Relaxed structures: LiMg3Ag4

One point defect at a time was put into LiMg3Ag4: Mg vacancy; Ag-on-Mg antisite; Ag vacancy. The perfect cell has 32 atoms. Its lattice was held, and the atoms relaxed.

A neutral Mg vacancy in LiMg3Ag4 (Im-3m), 32-atom cell, relaxed in PBE (VASP):
{"group": "I4/mmm", "cell": {"a": 9.343, "c": 13.212}, "sites": [["Ag", "16n", 0, 0.2393, 0.3778], ["Ag", "16n", 0, 0.249, 0.125], ["Li", "4c", 0, 0.5, 0], ["Li", "4e", 0, 0, 0.2463], ["Mg", "2a", 0, 0, 0], ["Mg", "4d", 0, 0.5, 0.25], ["Mg", "8f", 0.25, 0.25, 0.25], ["Mg", "8h", 0.2497, 0.2497, 0.5]]}

A neutral Ag-on-Mg antisite in LiMg3Ag4 (Im-3m), 32-atom cell, relaxed in PBE (VASP):
{"group": "I4/mmm", "cell": {"a": 9.343, "c": 13.212}, "sites": [["Ag", "2b", 0, 0, 0.5], ["Ag", "16n", 0, 0.2505, 0.1238], ["Ag", "16n", 0, 0.2509, 0.3733], ["Li", "4c", 0, 0.5, 0], ["Li", "4e", 0, 0, 0.2516], ["Mg", "2a", 0, 0, 0], ["Mg", "4d", 0, 0.5, 0.25], ["Mg", "8f", 0.25, 0.25, 0.25], ["Mg", "8h", 0.2467, 0.2467, 0.5]]}

A neutral Ag vacancy in LiMg3Ag4 (Im-3m), 32-atom cell, relaxed in PBE (VASP):
{"group": "R-3m", "cell": {"a": 9.343, "c": 22.885}, "sites": [["Ag", "3b", 0, 0, 0.5], ["Ag", "6c", 0, 0, 0.2518], ["Ag", "9d", 0, 0.5, 0.5], ["Ag", "9e", 0, 0.5, 0], ["Ag", "18h", 0.0089, 0.5045, 0.2495], ["Li", "6c", 0, 0, 0.1239], ["Li", "6c", 0, 0, 0.3739], ["Mg", "18h", 0.0037, 0.5019, 0.8749], ["Mg", "18h", 0.0088, 0.5044, 0.6253]]}
